Relaxed structures: AgAlAs2P2

Hydrostatic pressure was applied to AgAlAs2P2. The atoms and the lattice relaxed at each pressure.

AgAlAs2P2 (C2), at 0.5 GPa, relaxed in PBEsol (VASP):
{"group": "C2", "cell": {"a": 10.19, "b": 4.306, "c": 7.164, "beta": 129.58}, "sites": [["Ag", "2a", 0, 0.0157, 0], ["Al", "2b", 0, 0.7447, 0.5], ["As", "4c", 0.2462, 0.1246, 0.7096], ["P", "4c", 0.0692, 0.3702, 0.3262]]}

AgAlAs2P2 (C2), at 1 GPa, relaxed in PBEsol (VASP):
{"group": "C2", "cell": {"a": 10.163, "b": 4.297, "c": 7.102, "beta": 129.28}, "sites": [["Ag", "2a", 0, 0.0141, 0], ["Al", "2b", 0, 0.7462, 0.5], ["As", "4c", 0.2461, 0.1245, 0.7122], ["P", "4c", 0.0704, 0.3703, 0.3272]]}

AgAlAs2P2 (C2), at 1.5 GPa, relaxed in PBEsol (VASP):
{"group": "C2", "cell": {"a": 10.139, "b": 4.289, "c": 7.053, "beta": 129.09}, "sites": [["Ag", "2a", 0, 0.0128, 0], ["Al", "2b", 0, 0.7474, 0.5], ["As", "4c", 0.246, 0.1244, 0.7143], ["P", "4c", 0.0711, 0.3705, 0.3279]]}
